Relaxed structures: BaAl4

The amount of Rb in strained BaAl4 was varied, by putting it in place of one Ba atom in cells of 45 and 25 atoms. In each cell the atoms and the lattice normal to the strained plane relaxed.

Rb substituting for Ba in BaAl4 (Immm), under -3% of biaxial strain in the (100) plane, 11.1% Rb, relaxed in PBE (Quantum ESPRESSO):
{"group": "Immm", "cell": {"a": 10.986, "b": 13.328, "c": 14.009}, "sites": [["Al", "4e", 0.119, 0.5, 0.5], ["Al", "4f", 0.2468, 0.5, 0], ["Al", "8m", 0.1191, 0.5, 0.1664], ["Al", "8m", 0.2466, 0.5, 0.3327], ["Al", "8n", 0.1192, 0.1665, 0.5], ["Al", "8n", 0.247, 0.1668, 0], ["Al", "16o", 0.1194, 0.1663, 0.1665], ["Al", "16o", 0.247, 0.1668, 0.3332], ["Ba", "4g", 0, 0.3327, 0], ["Ba", "4i", 0, 0, 0.3333], ["Ba", "8l", 0, 0.3332, 0.3333], ["Rb", "2a", 0, 0, 0]]}

Rb substituting for Ba in BaAl4 (Immm), under -3% of biaxial strain in the (100) plane, 20% Rb, relaxed in PBE (Quantum ESPRESSO):
{"group": "C2/m", "cell": {"a": 14.115, "b": 10.986, "c": 10.04, "beta": 133.04}, "sites": [["Al", "4g", 0, 0.3811, 0], ["Al", "4h", 0, 0.2528, 0.5], ["Al", "8j", 0.0997, 0.2472, 0.8995], ["Al", "8j", 0.1002, 0.1192, 0.3999], ["Al", "8j", 0.2003, 0.3807, 0.8002], ["Al", "8j", 0.2003, 0.2529, 0.3003], ["Ba", "4i", 0.0996, 0.5, 0.3997], ["Ba", "4i", 0.1997, 0, 0.8], ["Rb", "2a", 0, 0, 0]]}
